Relaxed structures: FeGa3

In FeGa3, one Fe atom in 8 was replaced by Sc, Zr or Hf. All runs used one cell of 32 atoms, in which the atoms and the lattice relaxed.

Sc substituting for Fe in FeGa3 (P42/mnm), 1 in 8, relaxed in r2SCAN:
{"group": "Imm2", "cell": {"a": 8.938, "b": 12.927, "c": 8.939}, "sites": [["Fe", "2a", 0, 0, 0.855], ["Fe", "2b", 0, 0.5, 0.1646], ["Fe", "2b", 0, 0.5, 0.855], ["Fe", "8e", 0.1542, 0.2482, 0.5094], ["Ga", "4c", 0.226, 0.5, 0.7359], ["Ga", "4c", 0.2456, 0, 0.7381], ["Ga", "4d", 0, 0.1215, 0.3734], ["Ga", "4d", 0, 0.1337, 0.664], ["Ga", "4d", 0, 0.3602, 0.6705], ["Ga", "4d", 0, 0.3696, 0.3558], ["Ga", "8e", 0.1551, 0.3818, 0.0044], ["Ga", "8e", 0.1702, 0.1281, 0.9693], ["Ga", "8e", 0.2235, 0.2305, 0.2454], ["Sc", "2a", 0, 0, 0.1361]]}

Sc substituting for Fe in FeGa3 (P42/mnm), 1 in 8, relaxed in PBEsol:
{"group": "Imm2", "cell": {"a": 8.922, "b": 12.823, "c": 8.92}, "sites": [["Fe", "2a", 0, 0, 0.8558], ["Fe", "2b", 0, 0.5, 0.1626], ["Fe", "2b", 0, 0.5, 0.856], ["Fe", "8e", 0.1526, 0.2481, 0.5095], ["Ga", "4c", 0.2272, 0.5, 0.7358], ["Ga", "4c", 0.246, 0, 0.7373], ["Ga", "4d", 0, 0.1184, 0.3757], ["Ga", "4d", 0, 0.1343, 0.667], ["Ga", "4d", 0, 0.3609, 0.6712], ["Ga", "4d", 0, 0.3701, 0.3549], ["Ga", "8e", 0.1557, 0.3811, 0.0032], ["Ga", "8e", 0.1703, 0.1281, 0.969], ["Ga", "8e", 0.2223, 0.2316, 0.245], ["Sc", "2a", 0, 0, 0.1351]]}

Sc substituting for Fe in FeGa3 (P42/mnm), 1 in 8, relaxed in r2SCAN+SOC:
{"group": "Imm2", "cell": {"a": 8.938, "b": 12.927, "c": 8.939}, "sites": [["Fe", "2a", 0, 0, 0.855], ["Fe", "2b", 0, 0.5, 0.1646], ["Fe", "2b", 0, 0.5, 0.855], ["Fe", "8e", 0.1542, 0.2482, 0.5094], ["Ga", "4c", 0.226, 0.5, 0.736], ["Ga", "4c", 0.2456, 0, 0.7381], ["Ga", "4d", 0, 0.1215, 0.3733], ["Ga", "4d", 0, 0.1337, 0.664], ["Ga", "4d", 0, 0.3602, 0.6705], ["Ga", "4d", 0, 0.3696, 0.3558], ["Ga", "8e", 0.1551, 0.3817, 0.0045], ["Ga", "8e", 0.1702, 0.1281, 0.9693], ["Ga", "8e", 0.2235, 0.2305, 0.2454], ["Sc", "2a", 0, 0, 0.1361]]}

Zr substituting for Fe in FeGa3 (P42/mnm), 1 in 8, relaxed in r2SCAN:
{"group": "Imm2", "cell": {"a": 8.953, "b": 13.408, "c": 8.777}, "sites": [["Fe", "2a", 0, 0, 0.8462], ["Fe", "2b", 0, 0.5, 0.167], ["Fe", "2b", 0, 0.5, 0.8514], ["Fe", "8e", 0.1539, 0.2451, 0.5056], ["Ga", "4c", 0.2272, 0.5, 0.7348], ["Ga", "4c", 0.2477, 0, 0.749], ["Ga", "4d", 0, 0.1289, 0.655], ["Ga", "4d", 0, 0.1337, 0.3515], ["Ga", "4d", 0, 0.3597, 0.667], ["Ga", "4d", 0, 0.3666, 0.3522], ["Ga", "8e", 0.1576, 0.3847, 0.0037], ["Ga", "8e", 0.1709, 0.1322, 0.9888], ["Ga", "8e", 0.2409, 0.2436, 0.2504], ["Zr", "2a", 0, 0, 0.1222]]}

Zr substituting for Fe in FeGa3 (P42/mnm), 1 in 8, relaxed in PBEsol:
{"group": "Imm2", "cell": {"a": 8.935, "b": 13.218, "c": 8.797}, "sites": [["Fe", "2a", 0, 0, 0.8495], ["Fe", "2b", 0, 0.5, 0.1645], ["Fe", "2b", 0, 0.5, 0.8535], ["Fe", "8e", 0.1526, 0.246, 0.5064], ["Ga", "4c", 0.2287, 0.5, 0.737], ["Ga", "4c", 0.2477, 0, 0.7457], ["Ga", "4d", 0, 0.1293, 0.3573], ["Ga", "4d", 0, 0.1303, 0.6592], ["Ga", "4d", 0, 0.3608, 0.6683], ["Ga", "4d", 0, 0.3677, 0.3521], ["Ga", "8e", 0.1577, 0.3833, 0.0033], ["Ga", "8e", 0.1721, 0.1304, 0.9835], ["Ga", "8e", 0.2368, 0.2411, 0.249], ["Zr", "2a", 0, 0, 0.1245]]}

Zr substituting for Fe in FeGa3 (P42/mnm), 1 in 8, relaxed in r2SCAN+SOC:
{"group": "Imm2", "cell": {"a": 8.953, "b": 13.408, "c": 8.777}, "sites": [["Fe", "2a", 0, 0, 0.8462], ["Fe", "2b", 0, 0.5, 0.167], ["Fe", "2b", 0, 0.5, 0.8515], ["Fe", "8e", 0.1539, 0.2451, 0.5056], ["Ga", "4c", 0.2272, 0.5, 0.7349], ["Ga", "4c", 0.2478, 0, 0.749], ["Ga", "4d", 0, 0.1289, 0.655], ["Ga", "4d", 0, 0.1337, 0.3515], ["Ga", "4d", 0, 0.3597, 0.667], ["Ga", "4d", 0, 0.3666, 0.3523], ["Ga", "8e", 0.1576, 0.3847, 0.0038], ["Ga", "8e", 0.1709, 0.1323, 0.9887], ["Ga", "8e", 0.2408, 0.2435, 0.2504], ["Zr", "2a", 0, 0, 0.1222]]}

Zr substituting for Fe in FeGa3 (P42/mnm), 1 in 8, relaxed in HSE06:
{"group": "Imm2", "cell": {"a": 8.94, "b": 13.387, "c": 8.786}, "sites": [["Fe", "2a", 0, 0, 0.8482], ["Fe", "2b", 0, 0.5, 0.1662], ["Fe", "2b", 0, 0.5, 0.851], ["Fe", "8e", 0.1536, 0.245, 0.5048], ["Ga", "4c", 0.228, 0.5, 0.736], ["Ga", "4c", 0.2467, 0, 0.7491], ["Ga", "4d", 0, 0.1291, 0.6543], ["Ga", "4d", 0, 0.1335, 0.3519], ["Ga", "4d", 0, 0.3598, 0.6652], ["Ga", "4d", 0, 0.3671, 0.3525], ["Ga", "8e", 0.1571, 0.3847, 0.0032], ["Ga", "8e", 0.17, 0.1333, 0.9907], ["Ga", "8e", 0.2411, 0.2444, 0.25], ["Zr", "2a", 0, 0, 0.121]]}

Zr substituting for Fe in FeGa3 (P42/mnm), 1 in 8, relaxed in HISS:
{"group": "Imm2", "cell": {"a": 8.879, "b": 13.268, "c": 8.749}, "sites": [["Fe", "2a", 0, 0, 0.8493], ["Fe", "2b", 0, 0.5, 0.1658], ["Fe", "2b", 0, 0.5, 0.8513], ["Fe", "8e", 0.1537, 0.2452, 0.5049], ["Ga", "4c", 0.2267, 0.5, 0.7361], ["Ga", "4c", 0.2447, 0, 0.747], ["Ga", "4d", 0, 0.1298, 0.6539], ["Ga", "4d", 0, 0.1342, 0.3536], ["Ga", "4d", 0, 0.3594, 0.6646], ["Ga", "4d", 0, 0.3675, 0.3537], ["Ga", "8e", 0.1563, 0.3846, 0.0038], ["Ga", "8e", 0.1702, 0.133, 0.9898], ["Ga", "8e", 0.2403, 0.2434, 0.2498], ["Zr", "2a", 0, 0, 0.1226]]}

Hf substituting for Fe in FeGa3 (P42/mnm), 1 in 8, relaxed in r2SCAN:
{"group": "Imm2", "cell": {"a": 8.939, "b": 13.407, "c": 8.756}, "sites": [["Fe", "2a", 0, 0, 0.8472], ["Fe", "2b", 0, 0.5, 0.1665], ["Fe", "2b", 0, 0.5, 0.8503], ["Fe", "8e", 0.1539, 0.245, 0.5049], ["Ga", "4c", 0.2283, 0.5, 0.7343], ["Ga", "4c", 0.2479, 0, 0.75], ["Ga", "4d", 0, 0.1284, 0.6544], ["Ga", "4d", 0, 0.1339, 0.3492], ["Ga", "4d", 0, 0.3599, 0.6661], ["Ga", "4d", 0, 0.3664, 0.3513], ["Ga", "8e", 0.1578, 0.3849, 0.0031], ["Ga", "8e", 0.1703, 0.1319, 0.9918], ["Ga", "8e", 0.2425, 0.2451, 0.2508], ["Hf", "2a", 0, 0, 0.1226]]}

Hf substituting for Fe in FeGa3 (P42/mnm), 1 in 8, relaxed in PBEsol:
{"group": "Imm2", "cell": {"a": 8.924, "b": 13.249, "c": 8.766}, "sites": [["Fe", "2a", 0, 0, 0.8498], ["Fe", "2b", 0, 0.5, 0.1643], ["Fe", "2b", 0, 0.5, 0.8522], ["Fe", "8e", 0.1526, 0.2456, 0.5056], ["Ga", "4c", 0.2294, 0.5, 0.7357], ["Ga", "4c", 0.2482, 0, 0.7479], ["Ga", "4d", 0, 0.1294, 0.6579], ["Ga", "4d", 0, 0.1304, 0.3536], ["Ga", "4d", 0, 0.3608, 0.6675], ["Ga", "4d", 0, 0.3673, 0.3511], ["Ga", "8e", 0.1581, 0.3838, 0.0028], ["Ga", "8e", 0.1713, 0.1306, 0.9875], ["Ga", "8e", 0.2394, 0.2433, 0.2496], ["Hf", "2a", 0, 0, 0.124]]}

Hf substituting for Fe in FeGa3 (P42/mnm), 1 in 8, relaxed in r2SCAN+SOC:
{"group": "Imm2", "cell": {"a": 8.938, "b": 13.406, "c": 8.755}, "sites": [["Fe", "2a", 0, 0, 0.1527], ["Fe", "2b", 0, 0.5, 0.1498], ["Fe", "2b", 0, 0.5, 0.8336], ["Fe", "8e", 0.154, 0.245, 0.4951], ["Ga", "4c", 0.2283, 0.5, 0.2658], ["Ga", "4c", 0.2479, 0, 0.25], ["Ga", "4d", 0, 0.1284, 0.3456], ["Ga", "4d", 0, 0.1339, 0.6508], ["Ga", "4d", 0, 0.3599, 0.3339], ["Ga", "4d", 0, 0.3664, 0.6487], ["Ga", "8e", 0.1578, 0.3849, 0.9969], ["Ga", "8e", 0.1703, 0.1319, 0.0081], ["Ga", "8e", 0.2425, 0.2452, 0.7492], ["Hf", "2a", 0, 0, 0.8773]]}

Hf substituting for Fe in FeGa3 (P42/mnm), 1 in 8, relaxed in HSE06:
{"group": "Imm2", "cell": {"a": 8.931, "b": 13.374, "c": 8.775}, "sites": [["Fe", "2a", 0, 0, 0.8492], ["Fe", "2b", 0, 0.5, 0.1657], ["Fe", "2b", 0, 0.5, 0.8503], ["Fe", "8e", 0.1537, 0.245, 0.5045], ["Ga", "4c", 0.2285, 0.5, 0.7355], ["Ga", "4c", 0.2467, 0, 0.7494], ["Ga", "4d", 0, 0.1288, 0.6541], ["Ga", "4d", 0, 0.1336, 0.3508], ["Ga", "4d", 0, 0.3599, 0.6648], ["Ga", "4d", 0, 0.367, 0.352], ["Ga", "8e", 0.1571, 0.3847, 0.0028], ["Ga", "8e", 0.1698, 0.1328, 0.9923], ["Ga", "8e", 0.2419, 0.2452, 0.2503], ["Hf", "2a", 0, 0, 0.122]]}

Hf substituting for Fe in FeGa3 (P42/mnm), 1 in 8, relaxed in HISS:
{"group": "Imm2", "cell": {"a": 8.872, "b": 13.269, "c": 8.733}, "sites": [["Fe", "2a", 0, 0, 0.1499], ["Fe", "2b", 0, 0.5, 0.1496], ["Fe", "2b", 0, 0.5, 0.8344], ["Fe", "8e", 0.1537, 0.2452, 0.4955], ["Ga", "4c", 0.2277, 0.5, 0.2643], ["Ga", "4c", 0.245, 0, 0.2521], ["Ga", "4d", 0, 0.1294, 0.3466], ["Ga", "4d", 0, 0.1343, 0.6482], ["Ga", "4d", 0, 0.3596, 0.3358], ["Ga", "4d", 0, 0.3672, 0.6471], ["Ga", "8e", 0.1565, 0.3848, 0.9967], ["Ga", "8e", 0.1698, 0.1328, 0.0082], ["Ga", "8e", 0.2414, 0.2444, 0.7499], ["Hf", "2a", 0, 0, 0.8769]]}
